Computed properties of LuLa4Sc3Si4 (C2/m)

The starting structure is that of LaScSi (I4/mmm), with 1/4 of the Sc replaced by Lu in one ordered arrangement.

VASP relaxed the cell in PBEsol, with PBE PAW potentials (Si, Sc_sv, La, Lu_3), a 450 eV cutoff, Gaussian smearing of 0.1 eV. That geometry also served for r2SCAN (VASP). A copy was also relaxed with the machine-learned potential PET-OMAD-S.

Computing times, on virtual CPUs of a shared server
Method | k-points | One run
PBEsol (VASP) | 5×5×5 | 3.3 min on 16 CPUs
r2SCAN (VASP) | 5×5×5 | 11 min on 8 CPUs
PET-OMAD-S | n/a | under 1 s on 1 CPU
One run is the wall time to compute the 12-atom cell from scratch, at fixed geometry with those k-points, plus any analysis of its bands, orbitals and charges, which differs between methods.

The density of states is a broadened average over interpolated bands, and can be 20% or more from the value at the Fermi level itself. The k-mesh alone can make changes of about 3% in the density of states, so its trend here is hardly resolved.

data_LuLa4Sc3Si4
_symmetry_space_group_name_H-M 'C2/m'
_symmetry_Int_Tables_number 12
_cell_length_a 6.097
_cell_length_b 15.947
_cell_length_c 6.099
_cell_angle_alpha 90
_cell_angle_beta 90.61
_cell_angle_gamma 90
loop_
_atom_site_label
_atom_site_fract_x
_atom_site_fract_y
_atom_site_fract_z
Si1 0.2539 0.3802 0.2453
Sc1 0 0 0
Sc2 0 0.5 0
Sc3 0 0 0.5
La1 0.2501 0.1777 0.2506
Lu1 0 0.5 0.5

Formation energy (eV/atom): PBEsol gives −0.621, PET-OMAD-S gives −0.594
Volume per atom (Å³): PBEsol gives 24.71, PET-OMAD-S gives 24.64
Density of states within 0.4 eV of E_F (states/eV per atom): PBEsol gives 1.09, r2SCAN gives 0.98

It has no band gap in PBEsol, and the states at the Fermi level are mainly Sc d and La d. PBEsol in the program GPAW has no result, as it didn't converge within the allowed steps.

At 0 K, PET-OMAD-S finds it unstable, with imaginary vibration at the zone centre (down to 49i cm⁻¹).